Relaxed structures from a DFT study of Ti on B's site in BN (F-43m)

They can include metastable forms and reference structures, such as a clean host or a free molecule. Learned potentials proposed many of the starting structures, and made any amorphous part.

A periodic cell (B63N64Ti, charge +1), relaxed in r2SCAN:
128
Lattice="-7.2194 0 7.2194 0 7.2194 7.2194 -7.2194 7.2194 0" pbc="T T T"
B -3.611 3.608 0.002
Ti -7.22 7.218 0.029
B -3.616 1.808 1.809
B -5.411 3.603 1.809
B -1.81 3.615 1.809
B -3.604 5.41 1.809
N -2.708 2.706 2.705
N -4.512 4.511 2.706
N -6.319 6.317 2.707
N -8.12 8.119 2.707
B -3.611 0.001 3.611
B -5.411 1.808 3.602
B -1.81 1.808 3.615
B -7.217 3.608 3.61
B -3.61 3.608 3.609
B -0.003 3.61 3.611
B -9.028 5.41 3.622
B -5.41 5.409 3.615
B -1.81 5.409 3.602
B -7.22 7.218 3.618
B -3.61 7.215 3.61
B -5.412 9.027 3.622
N -4.512 2.707 4.509
N -6.316 4.512 4.51
N -2.709 4.511 4.509
N -8.122 6.316 4.512
N -4.513 6.314 4.511
N -9.926 8.122 4.51
N -6.317 8.121 4.512
N -8.124 9.925 4.51
B -3.604 1.808 5.41
B -9.027 3.619 5.412
B -5.411 3.615 5.409
B -1.811 3.603 5.41
B -10.819 5.412 5.412
B -7.218 5.415 5.416
B -3.617 5.408 5.41
B -9.023 7.22 5.416
B -5.417 7.216 5.416
B -7.222 9.022 5.415
B -3.62 9.026 5.412
B -5.413 10.818 5.413
N -6.317 2.71 6.315
N -8.122 4.512 6.315
N -4.514 4.511 6.313
N -9.926 6.316 6.315
N -6.318 6.316 6.315
N -2.713 6.316 6.314
N -11.727 8.122 6.315
N -8.122 8.12 6.315
N -4.514 8.121 6.315
N -9.926 9.925 6.313
N -6.318 9.924 6.315
N -8.123 11.726 6.314
B -7.219 3.618 7.219
B -3.61 3.609 7.216
B -9.023 5.415 7.221
B -5.416 5.415 7.217
B -1.854 5.365 7.22
B -10.82 7.22 7.218
B -7.22 7.218 7.219
B -3.62 7.217 7.218
B -9.023 9.022 7.217
B -5.417 9.021 7.22
B -12.586 9.072 7.221
B -7.221 10.819 7.218
N -8.122 2.71 8.119
N -9.927 4.512 8.12
N -6.316 4.513 8.12
N -11.727 6.317 8.118
N -8.121 6.316 8.119
N -4.515 6.316 8.121
N -9.925 8.122 8.121
N -6.318 8.121 8.119
N -2.712 8.119 8.119
N -11.708 9.95 8.122
N -8.123 9.924 8.12
N -4.513 9.925 8.121
N -9.95 11.707 8.123
N -6.319 11.726 8.12
N -13.385 8.27 8.264
N -8.275 13.385 8.263
B -5.412 3.621 9.027
B -7.221 5.415 9.022
B -3.622 5.41 9.027
B -9.023 7.217 9.022
B -5.417 7.22 9.022
B -10.818 9.027 9.027
B -7.218 9.022 9.022
B -9.027 10.816 9.027
B -12.583 7.223 9.072
B -14.433 9.074 9.072
B -7.226 12.583 9.072
B -9.075 14.432 9.072
N -8.123 4.511 9.923
N -9.927 6.315 9.923
N -6.317 6.316 9.923
N -11.708 8.123 9.949
N -8.123 8.121 9.923
N -4.513 8.122 9.924
N -13.535 9.949 9.949
N -9.927 9.925 9.926
N -6.316 9.925 9.924
N -11.732 11.731 9.926
N -8.124 11.707 9.948
N -9.951 13.533 9.949
B -5.413 5.412 10.819
B -7.22 7.218 10.819
B -9.027 9.025 10.819
B -10.83 10.828 10.829
N -8.123 6.315 11.723
N -9.948 8.122 11.709
N -6.317 8.122 11.723
N -11.732 9.927 11.731
N -8.123 9.946 11.709
N -13.536 11.71 11.71
N -9.928 11.73 11.731
N -11.712 13.534 11.71
B -7.216 5.37 12.588
B -9.068 7.221 12.587
B -5.372 7.217 12.588
B -7.223 9.067 12.588
N -8.256 8.252 13.394
N -13.403 13.404 13.394
N -9.947 9.946 13.534
N -11.712 11.711 13.534
B -9.071 9.068 14.432
B -12.589 12.587 14.433

A periodic cell (B63N64Ti, charge -1, atomic moments summing to 1.7 μB), relaxed in r2SCAN:
128
Lattice="-7.2194 0 7.2194 0 7.2194 7.2194 -7.2194 7.2194 0" pbc="T T T"
B -1.804 3.604 1.804
B -3.615 5.414 1.804
N -2.709 2.703 2.706
N -4.516 4.51 2.707
N -6.319 6.32 2.711
N -8.116 8.118 2.711
B -3.611 3.607 3.611
B -5.42 5.416 3.611
B -1.805 5.414 3.613
B -7.22 7.218 3.609
B -9.022 9.018 3.611
N -4.516 2.703 4.514
N -6.318 4.51 4.512
N -2.709 4.51 4.513
N -8.124 6.314 4.513
N -4.514 6.315 4.512
N -9.928 8.12 4.513
N -6.315 8.123 4.513
N -8.124 9.924 4.512
B -5.419 3.605 5.419
B -7.221 5.412 5.415
B -3.611 5.416 5.42
B -9.026 7.217 5.415
B -5.415 7.218 5.415
B -10.832 9.018 5.42
B -7.22 9.023 5.415
B -9.022 10.827 5.42
N -6.327 2.704 6.325
N -8.126 4.512 6.315
N -4.515 4.511 6.315
N -9.927 6.312 6.315
N -6.319 6.316 6.317
N -2.713 6.32 6.317
N -11.733 8.111 6.325
N -8.123 8.119 6.316
N -4.515 8.123 6.313
N -9.927 9.923 6.316
N -6.315 9.923 6.313
N -8.118 11.725 6.317
Ti -7.164 0.067 7.16
B -7.223 3.604 7.223
B -9.027 5.411 7.221
B -5.415 5.412 7.221
B -10.834 7.215 7.223
B -7.221 7.218 7.22
B -3.609 7.217 7.22
B -9.026 9.023 7.221
B -5.414 9.023 7.22
B -10.824 10.833 7.227
B -7.221 10.829 7.22
B -12.599 9.056 7.271
B -9.038 12.618 7.253
N -8.12 2.702 8.118
N -9.929 4.51 8.123
N -6.317 4.511 8.123
N -11.736 6.317 8.119
N -8.123 6.315 8.121
N -4.515 6.314 8.122
N -9.927 8.121 8.124
N -6.319 8.119 8.12
N -2.713 8.118 8.114
N -8.124 9.923 8.122
N -4.514 9.924 8.121
N -11.696 9.961 8.122
N -9.95 11.707 8.121
N -6.32 11.724 8.115
N -13.351 8.304 8.326
N -8.267 13.388 8.267
B -7.222 5.411 9.027
B -9.027 7.217 9.027
B -5.415 7.217 9.026
B -10.821 9.031 9.034
B -7.221 9.023 9.026
B -3.611 9.017 9.021
B -12.627 10.837 9.034
B -9.028 10.827 9.028
B -5.42 10.827 9.021
B -10.83 12.629 9.028
B -7.254 12.618 9.04
B -9.038 14.404 9.039
B -12.607 7.254 9.07
B -14.401 9.05 9.07
N -8.125 4.51 9.925
N -9.928 6.313 9.925
N -6.317 6.312 9.925
N -8.126 8.121 9.925
N -4.515 8.121 9.925
N -9.926 9.929 9.924
N -6.318 9.924 9.925
N -11.729 11.731 9.925
N -8.123 11.707 9.948
N -9.95 13.535 9.948
N -11.697 8.121 9.96
N -13.537 9.961 9.96
B -10.831 7.226 10.829
B -7.224 7.214 10.834
B -12.627 9.031 10.837
B -9.034 9.03 10.821
B -5.42 9.018 10.833
B -14.432 10.828 10.83
B -10.829 10.829 10.829
B -7.227 10.834 10.824
B -12.627 12.624 10.821
B -9.028 12.629 10.83
B -10.824 14.43 10.824
N -8.121 6.317 11.733
N -9.963 8.121 11.694
N -6.328 8.111 11.732
N -11.732 9.926 11.73
N -8.125 9.962 11.694
N -13.536 11.697 11.695
N -9.927 11.731 11.727
N -11.697 13.533 11.695
B -9.07 7.255 12.606
B -10.837 9.031 12.627
B -7.274 9.059 12.598
B -12.628 10.821 12.628
B -9.034 10.837 12.627
B -14.402 12.588 12.609
B -10.822 12.624 12.627
B -12.601 14.385 12.602
N -8.329 8.306 13.347
N -13.357 13.333 13.354
N -9.963 9.961 13.535
N -11.698 11.697 13.535
B -9.071 9.051 14.399
B -10.831 10.828 14.431
B -12.609 12.588 14.401

A periodic cell (B63N64Ti, charge -3), relaxed in r2SCAN:
128
Lattice="-7.2194 0 7.2194 0 7.2194 7.2194 -7.2194 7.2194 0" pbc="T T T"
B -1.806 3.602 1.804
B -3.615 5.414 1.804
B -5.382 7.236 1.856
B -7.201 9.059 1.86
N -2.712 2.7 2.703
N -4.519 4.508 2.702
N -6.319 6.321 2.716
N -8.116 8.118 2.715
B -3.617 3.602 3.604
B -5.425 5.416 3.609
B -1.808 5.411 3.609
B -7.224 7.212 3.615
B -3.606 7.223 3.618
B -9.023 9.014 3.608
B -7.216 10.834 3.618
N -4.52 2.699 4.507
N -6.32 4.509 4.506
N -2.716 4.504 4.507
N -8.125 6.314 4.516
N -4.515 6.31 4.51
N -9.929 8.118 4.507
N -6.316 8.121 4.516
N -8.127 9.923 4.51
B -5.423 3.607 5.415
B -7.221 5.408 5.412
B -3.618 5.41 5.42
B -9.031 7.217 5.413
B -5.414 7.215 5.413
B -1.844 7.235 5.404
B -10.831 9.016 5.416
B -7.223 9.023 5.413
B -3.614 9.028 5.414
B -9.028 10.821 5.418
B -5.411 10.825 5.416
B -7.204 12.596 5.404
N -6.322 2.718 6.319
N -8.125 4.512 6.314
N -4.517 4.506 6.312
N -9.927 6.313 6.316
N -6.319 6.314 6.315
N -2.727 6.311 6.31
N -11.723 8.116 6.317
N -8.124 8.118 6.315
N -4.517 8.12 6.312
N -9.931 9.923 6.312
N -6.32 9.921 6.311
N -8.127 11.711 6.31
B -7.224 3.607 7.218
B -9.029 5.409 7.219
B -5.412 5.409 7.217
B -10.831 7.215 7.219
B -7.223 7.215 7.217
B -3.616 7.212 7.216
Ti -14.258 7.392 7.235
B -9.031 9.025 7.217
B -5.415 9.024 7.215
B -1.841 9.018 7.2
B -12.567 9.089 7.23
B -10.821 10.836 7.222
B -7.225 10.823 7.217
B -9.033 12.625 7.237
B -5.422 12.601 7.204
N -8.116 2.704 8.121
N -9.931 4.506 8.12
N -6.315 4.51 8.123
N -11.733 6.319 8.122
N -8.125 6.312 8.119
N -4.52 6.311 8.121
N -9.928 8.121 8.125
N -6.322 8.117 8.116
N -2.731 8.113 8.115
N -8.128 9.918 8.118
N -4.517 9.921 8.117
N -11.687 9.971 8.124
N -9.945 11.711 8.12
N -6.324 11.709 8.117
N -8.265 13.394 8.212
N -13.291 8.365 8.365
B -7.224 5.405 9.027
B -9.032 7.214 9.028
B -5.417 7.216 9.027
B -10.822 9.037 9.039
B -7.224 9.023 9.027
B -3.618 9.012 9.022
B -12.622 10.836 9.04
B -9.025 10.828 9.026
B -5.427 10.82 9.023
B -10.828 12.632 9.026
B -7.246 12.636 9.001
B -9.023 14.411 9.001
N -8.128 4.507 9.924
N -9.931 6.311 9.925
N -6.322 6.309 9.918
N -8.129 8.117 9.919
N -4.515 8.116 9.921
N -9.922 9.929 9.926
N -6.322 9.922 9.922
N -11.727 11.735 9.927
N -8.123 11.718 9.94
N -9.941 13.535 9.941
N -11.692 8.123 9.973
N -13.536 9.965 9.974
B -5.412 5.411 10.822
B -7.226 7.212 10.823
B -12.623 9.034 10.844
B -9.028 9.027 10.822
B -5.424 9.014 10.818
B -10.828 10.829 10.83
B -7.232 10.832 10.821
B -9.025 12.634 10.827
B -10.827 14.424 10.824
N -8.13 6.309 11.724
N -9.951 8.119 11.701
N -6.33 8.111 11.712
N -11.729 9.93 11.734
N -8.124 9.947 11.701
N -13.538 11.707 11.703
N -9.926 11.729 11.727
N -11.71 13.531 11.702
B -7.256 9.021 12.624
B -9.03 10.829 12.631
B -10.826 12.628 12.63
B -12.638 14.404 12.621
N -8.329 8.267 13.377
N -13.39 13.333 13.376
N -9.955 9.954 13.536
N -11.705 11.706 13.535
B -10.832 10.827 14.427

A periodic cell (B63N64Ti, charge -3, atomic moments summing to 1.7 μB), relaxed in r2SCAN:
128
Lattice="-7.2194 0 7.2194 0 7.2194 7.2194 -7.2194 7.2194 0" pbc="T T T"
B -3.617 5.417 1.8
N -2.711 2.704 2.7
N -4.518 4.511 2.701
N -6.321 6.328 2.703
N -8.118 8.118 2.702
B -3.614 3.607 3.609
B -5.418 5.418 3.607
B -7.226 7.22 3.608
B -9.021 9.02 3.608
B -7.215 10.83 3.617
N -4.518 2.704 4.507
N -6.319 4.511 4.508
N -2.711 4.51 4.508
N -8.126 6.314 4.51
N -4.515 6.316 4.509
N -9.93 8.12 4.509
N -6.317 8.123 4.511
N -8.126 9.923 4.508
B -3.618 1.801 5.415
B -5.42 3.606 5.418
B -7.224 5.411 5.41
B -3.614 5.417 5.417
B -9.028 7.219 5.41
B -5.413 7.218 5.411
B -7.223 9.024 5.41
B -9.021 10.825 5.416
N -6.321 2.713 6.321
N -8.127 4.514 6.312
N -4.514 4.511 6.313
N -9.928 6.315 6.312
N -6.319 6.315 6.314
N -2.715 6.317 6.314
N -11.737 8.118 6.318
N -8.123 8.121 6.314
N -4.515 8.123 6.311
N -9.928 9.924 6.312
N -6.315 9.923 6.31
N -8.123 11.72 6.314
B -7.225 3.607 7.223
B -9.027 5.413 7.221
B -5.411 5.411 7.222
B -10.836 7.219 7.219
B -7.223 7.218 7.22
B -3.613 7.216 7.218
B -9.027 9.026 7.22
B -5.414 9.023 7.219
B -10.826 10.832 7.227
B -7.225 10.825 7.217
B -9.046 12.611 7.249
Ti -14.345 7.252 7.291
B -12.59 9.077 7.256
N -8.117 2.713 8.118
N -9.933 4.512 8.118
N -6.316 4.511 8.123
N -11.739 6.326 8.116
N -8.124 6.315 8.118
N -4.516 6.312 8.12
N -9.928 8.122 8.121
N -6.321 8.118 8.118
N -2.718 8.112 8.112
N -8.128 9.922 8.121
N -4.515 9.923 8.117
N -11.685 9.966 8.121
N -9.959 11.702 8.118
N -6.327 11.718 8.11
N -13.32 8.357 8.335
N -8.303 13.35 8.275
B -9.021 3.608 9.017
B -7.224 5.41 9.024
B -9.028 7.218 9.024
B -5.413 7.216 9.024
B -10.819 9.036 9.033
B -7.224 9.024 9.023
B -3.615 9.015 9.015
B -12.621 10.836 9.034
B -9.03 10.825 9.029
B -5.424 10.826 9.015
B -10.836 12.626 9.027
B -7.265 12.604 9.031
B -9.047 14.397 9.027
B -12.591 7.269 9.07
B -14.41 9.07 9.06
N -8.124 4.512 9.924
N -9.929 6.316 9.923
N -6.316 6.312 9.922
N -8.126 8.123 9.922
N -4.515 8.119 9.923
N -9.923 9.928 9.927
N -6.32 9.924 9.922
N -11.73 11.731 9.926
N -11.691 8.126 9.966
N -13.537 9.965 9.97
N -8.122 11.701 9.956
N -9.955 13.533 9.952
B -9.021 5.417 10.83
B -10.826 7.229 10.837
B -7.226 7.214 10.83
B -12.624 9.037 10.843
B -9.028 9.03 10.829
B -5.421 9.017 10.829
B -10.83 10.828 10.835
B -7.232 10.828 10.833
B -12.627 12.625 10.827
B -9.028 12.626 10.834
B -10.829 14.427 10.829
N -8.124 6.315 11.723
N -9.952 8.12 11.704
N -6.324 8.112 11.721
N -11.73 9.926 11.733
N -8.123 9.951 11.702
N -13.539 11.7 11.697
N -9.927 11.728 11.729
N -11.702 13.532 11.699
B -9.037 7.251 12.62
B -10.832 9.029 12.629
B -7.265 9.033 12.613
B -12.627 10.825 12.625
B -9.029 10.828 12.627
B -14.412 12.606 12.609
B -10.828 12.623 12.625
B -12.625 14.391 12.601
N -13.374 13.343 13.347
N -8.286 8.275 13.372
N -9.954 9.953 13.535
N -11.699 11.699 13.533
B -9.036 9.027 14.405
B -10.828 10.825 14.431
B -12.626 12.599 14.397

A periodic cell (B63N64Ti, charge -3, atomic moments summing to 2.4 μB), relaxed in r2SCAN:
128
Lattice="-7.2194 0 7.2194 0 7.2194 7.2194 -7.2194 7.2194 0" pbc="T T T"
N -2.707 2.706 2.708
N -4.513 4.513 2.707
N -6.318 6.318 2.713
N -8.119 8.119 2.714
B -3.611 3.609 3.612
B -5.421 5.419 3.611
B -1.802 5.416 3.616
B -7.22 7.217 3.609
B -9.019 9.017 3.611
N -4.513 2.705 4.515
N -6.316 4.512 4.513
N -2.708 4.511 4.515
N -8.123 6.315 4.515
N -4.513 6.316 4.511
N -9.926 8.122 4.513
N -6.317 8.121 4.514
N -8.123 9.924 4.512
B -5.419 3.609 5.426
B -7.22 5.412 5.414
B -3.61 5.419 5.424
B -9.027 7.218 5.415
B -5.413 7.219 5.414
B -10.829 9.018 5.426
B -7.219 9.025 5.414
B -9.019 10.828 5.424
N -6.325 2.713 6.318
N -8.124 4.514 6.316
N -4.513 4.513 6.315
N -9.925 6.314 6.316
N -6.318 6.317 6.317
N -2.715 6.323 6.319
N -11.725 8.113 6.318
N -8.122 8.12 6.318
N -4.515 8.123 6.316
N -9.925 9.926 6.315
N -6.316 9.923 6.316
N -8.114 11.723 6.319
B -7.221 3.606 7.223
B -9.027 5.412 7.22
B -5.412 5.411 7.222
B -10.834 7.217 7.223
B -7.22 7.218 7.221
B -3.608 7.22 7.223
B -9.028 9.026 7.222
B -5.413 9.025 7.22
B -10.83 10.827 7.225
B -7.217 10.831 7.224
B -12.62 9.037 7.255
B -9.039 12.619 7.254
N -8.121 2.71 8.119
N -9.927 4.511 8.123
N -6.318 4.514 8.122
N -11.728 6.316 8.12
N -8.122 6.316 8.121
N -4.514 6.316 8.123
N -9.924 8.12 8.122
N -6.318 8.121 8.121
N -2.712 8.12 8.12
N -8.123 9.924 8.122
N -4.513 9.925 8.123
N -11.703 9.955 8.124
N -9.956 11.701 8.122
N -6.318 11.728 8.12
N -13.372 8.286 8.298
N -8.289 13.368 8.3
B -9.02 3.608 9.024
B -10.829 5.419 9.024
B -7.221 5.41 9.03
B -9.028 7.217 9.03
B -5.412 7.219 9.029
B -12.622 7.25 9.046
B -14.407 9.035 9.047
B -10.827 9.028 9.029
B -7.22 9.026 9.029
B -3.61 9.019 9.024
B -12.63 10.831 9.029
B -9.031 10.825 9.03
B -5.42 10.829 9.024
B -10.832 12.626 9.03
B -7.252 12.621 9.049
B -9.036 14.407 9.047
N -8.124 4.511 9.927
N -9.926 6.314 9.928
N -6.317 6.315 9.925
N -8.122 8.121 9.925
N -4.513 8.122 9.925
N -9.93 9.927 9.924
N -6.316 9.925 9.926
N -11.731 11.729 9.923
N -11.705 8.123 9.955
N -13.535 9.953 9.954
N -8.126 11.702 9.955
N -9.955 13.533 9.954
B -10.833 7.227 10.827
B -7.22 7.218 10.838
B -12.631 9.027 10.833
B -9.033 9.031 10.819
B -5.417 9.021 10.834
B -14.431 10.823 10.826
B -10.83 10.829 10.828
B -7.227 10.833 10.826
B -12.627 12.624 10.819
B -9.029 12.629 10.833
B -10.825 14.431 10.826
N -8.119 6.319 11.736
N -9.964 8.127 11.691
N -6.32 8.118 11.735
N -11.732 9.926 11.727
N -8.128 9.964 11.69
N -13.532 11.692 11.691
N -9.927 11.73 11.728
N -11.694 13.53 11.69
B -9.07 7.26 12.61
B -10.839 9.031 12.629
B -7.262 9.068 12.609
B -12.626 10.819 12.63
B -9.033 10.837 12.63
B -14.397 12.588 12.61
B -10.822 12.624 12.63
B -12.59 14.395 12.608
N -8.336 8.335 13.337
N -13.325 13.323 13.338
N -9.965 9.963 13.534
N -11.694 11.692 13.535
Ti -7.216 7.22 14.331
B -9.057 9.054 14.41
B -10.829 10.828 14.433
B -12.603 12.601 14.408

A periodic cell (B63N64Ti, charge -2, atomic moments summing to 2.1 μB), relaxed in r2SCAN:
128
Lattice="-7.2194 0 7.2194 0 7.2194 7.2194 -7.2194 7.2194 0" pbc="T T T"
N -2.71 2.707 2.708
N -4.517 4.513 2.708
N -6.323 6.324 2.715
N -8.121 8.12 2.714
B -5.418 1.801 3.619
B -3.614 3.61 3.615
B -5.423 5.421 3.615
B -1.803 5.417 3.619
B -7.223 7.22 3.613
B -9.021 9.018 3.614
N -4.517 2.706 4.516
N -6.319 4.513 4.513
N -2.71 4.512 4.514
N -8.126 6.315 4.514
N -4.515 6.317 4.513
N -9.929 8.121 4.513
N -6.317 8.124 4.514
N -8.125 9.925 4.512
B -3.617 1.801 5.419
B -5.422 3.61 5.421
B -7.223 5.413 5.412
B -3.613 5.42 5.42
B -9.027 7.218 5.413
B -5.414 7.22 5.412
B -7.221 9.025 5.412
B -9.021 10.829 5.419
N -6.327 2.714 6.324
N -8.127 4.514 6.315
N -4.515 4.513 6.317
N -9.927 6.314 6.315
N -6.32 6.318 6.318
N -2.716 6.324 6.32
N -11.737 8.11 6.32
N -8.123 8.121 6.317
N -4.516 8.124 6.315
N -9.928 9.924 6.316
N -6.315 9.924 6.313
N -8.117 11.726 6.318
B -7.226 3.609 7.227
B -9.028 5.412 7.224
B -5.413 5.412 7.225
B -10.836 7.216 7.227
B -7.222 7.219 7.223
B -3.611 7.221 7.225
B -9.027 9.025 7.224
B -5.414 9.025 7.223
B -10.829 10.831 7.232
B -7.22 10.831 7.224
B -12.62 9.056 7.269
B -9.042 12.626 7.26
N -8.123 2.713 8.12
N -9.929 4.512 8.123
N -6.318 4.515 8.125
N -11.735 6.318 8.116
N -8.123 6.316 8.121
N -4.516 6.315 8.123
N -9.928 8.122 8.123
N -6.319 8.121 8.12
N -2.715 8.12 8.119
N -8.125 9.925 8.122
N -4.513 9.925 8.123
N -11.7 9.956 8.123
N -9.954 11.706 8.12
N -6.319 11.726 8.115
N -13.376 8.304 8.305
N -8.28 13.389 8.279
B -9.021 3.609 9.021
B -10.834 5.418 9.021
B -7.223 5.412 9.026
B -9.028 7.217 9.026
B -5.413 7.219 9.025
B -14.413 9.044 9.047
B -10.826 9.03 9.03
B -7.222 9.025 9.025
B -3.612 9.018 9.02
B -12.628 10.832 9.029
B -9.03 10.828 9.028
B -5.421 10.829 9.02
B -10.832 12.628 9.026
B -7.255 12.629 9.039
B -9.036 14.409 9.037
B -12.625 7.257 9.052
N -8.126 4.512 9.927
N -9.929 6.315 9.927
N -6.316 6.314 9.925
N -8.125 8.122 9.926
N -4.515 8.121 9.927
N -9.928 9.928 9.925
N -6.319 9.924 9.927
N -11.729 11.729 9.923
N -9.951 13.536 9.949
N -11.703 8.122 9.955
N -13.538 9.955 9.956
N -8.123 11.706 9.95
B -10.833 7.228 10.832
B -7.224 7.217 10.839
B -12.63 9.03 10.837
B -9.032 9.031 10.826
B -14.432 10.822 10.827
B -10.829 10.828 10.832
B -7.23 10.833 10.829
B -12.624 12.621 10.821
B -9.027 12.629 10.833
B -10.821 14.429 10.824
N -8.119 6.318 11.735
N -9.959 8.124 11.698
N -6.321 8.112 11.735
N -11.731 9.925 11.729
N -8.126 9.959 11.696
N -13.536 11.689 11.686
N -9.925 11.73 11.727
N -11.69 13.532 11.687
B -9.059 7.261 12.62
B -10.835 9.031 12.628
B -7.27 9.06 12.617
B -12.624 10.819 12.623
B -9.031 10.833 12.627
B -14.403 12.58 12.593
B -10.819 12.62 12.624
B -12.586 14.387 12.585
N -13.324 13.305 13.32
N -8.312 8.309 13.368
N -9.958 9.956 13.537
N -11.689 11.689 13.536
Ti -14.363 14.419 14.348
B -9.049 9.046 14.413
B -10.825 10.823 14.433
B -12.6 12.587 14.406

A periodic cell (B63N64Ti, atomic moments summing to 0.9 μB), relaxed in r2SCAN:
128
Lattice="-7.2194 0 7.2194 0 7.2194 7.2194 -7.2194 7.2194 0" pbc="T T T"
Ti -7.221 7.218 0.018
B -1.803 3.606 1.803
B -3.605 5.409 1.804
N -2.706 2.703 2.703
N -4.513 4.509 2.702
N -6.32 6.317 2.701
N -8.118 8.116 2.702
B -3.609 3.607 3.607
B -5.416 5.41 3.608
B -7.219 7.216 3.607
B -3.608 7.217 3.609
B -9.022 9.022 3.609
B -5.408 9.024 3.616
N -4.512 2.704 4.508
N -6.317 4.508 4.507
N -2.706 4.509 4.508
N -8.122 6.313 4.508
N -4.514 6.311 4.507
N -9.924 8.12 4.507
N -6.316 8.118 4.508
N -8.12 9.924 4.507
B -5.415 3.607 5.411
B -7.218 5.411 5.411
B -3.613 5.409 5.41
B -9.022 7.218 5.412
B -5.415 7.215 5.411
B -10.825 9.022 5.41
B -7.219 9.021 5.412
B -3.622 9.025 5.407
B -9.022 10.824 5.411
N -6.32 2.703 6.315
N -8.121 4.509 6.312
N -4.514 4.508 6.31
N -9.922 6.312 6.312
N -6.317 6.313 6.312
N -2.713 6.314 6.315
N -11.725 8.116 6.314
N -8.12 8.118 6.313
N -4.516 8.119 6.312
N -9.924 9.923 6.31
N -6.316 9.924 6.312
N -8.118 11.729 6.314
B -7.218 3.606 7.217
B -9.022 5.41 7.218
B -5.415 5.41 7.215
B -10.823 7.216 7.217
B -7.219 7.216 7.217
B -3.616 7.215 7.217
B -9.023 9.022 7.216
B -5.416 9.022 7.218
B -12.588 9.066 7.238
B -10.829 10.826 7.217
B -7.219 10.827 7.217
B -9.069 12.586 7.239
N -8.117 2.703 8.115
N -9.924 4.508 8.119
N -6.316 4.509 8.118
N -11.725 6.315 8.116
N -8.12 6.313 8.117
N -4.516 6.312 8.119
N -9.922 8.119 8.119
N -6.318 8.119 8.117
N -2.714 8.116 8.116
N -8.123 9.924 8.118
N -4.514 9.924 8.118
N -11.699 9.953 8.12
N -9.958 11.698 8.12
N -6.32 11.73 8.115
N -13.351 8.276 8.275
N -8.305 13.377 8.275
B -7.219 5.411 9.022
B -3.622 5.405 9.027
B -9.022 7.215 9.023
B -5.416 7.217 9.022
B -10.816 9.027 9.028
B -7.219 9.022 9.022
B -3.614 9.023 9.024
B -12.628 10.834 9.026
B -9.03 10.818 9.027
B -5.416 10.825 9.022
B -12.584 7.24 9.068
B -14.408 9.052 9.053
B -7.25 12.599 9.052
B -9.073 14.412 9.068
N -8.121 4.508 9.922
N -9.924 6.311 9.923
N -6.315 6.312 9.922
N -8.122 8.119 9.922
N -4.514 8.121 9.922
N -13.534 9.946 9.946
N -9.925 9.924 9.924
N -6.318 9.924 9.923
N -11.733 11.727 9.923
N -8.122 11.705 9.946
N -11.697 8.12 9.953
N -9.96 13.53 9.953
B -9.022 5.41 10.825
B -7.219 7.215 10.826
B -9.029 9.025 10.819
B -5.416 9.022 10.825
B -14.431 10.825 10.826
B -10.828 10.826 10.827
B -7.226 10.825 10.828
B -12.628 12.626 10.819
B -9.029 12.627 10.835
B -10.829 14.435 10.827
N -8.118 6.315 11.727
N -9.956 8.121 11.7
N -6.319 8.117 11.726
N -11.731 9.924 11.726
N -8.123 9.944 11.706
N -13.534 11.705 11.705
N -9.924 11.727 11.726
N -11.699 13.529 11.698
B -9.068 7.238 12.587
B -7.249 9.048 12.602
B -12.627 10.817 12.627
B -9.029 10.833 12.628
B -14.408 12.602 12.601
B -10.816 12.625 12.626
B -12.588 14.412 12.586
N -8.298 8.27 13.377
N -13.359 13.381 13.376
N -9.957 9.95 13.529
N -11.699 11.699 13.529
B -9.07 9.064 14.411
B -10.828 10.825 14.435
B -12.587 12.586 14.41
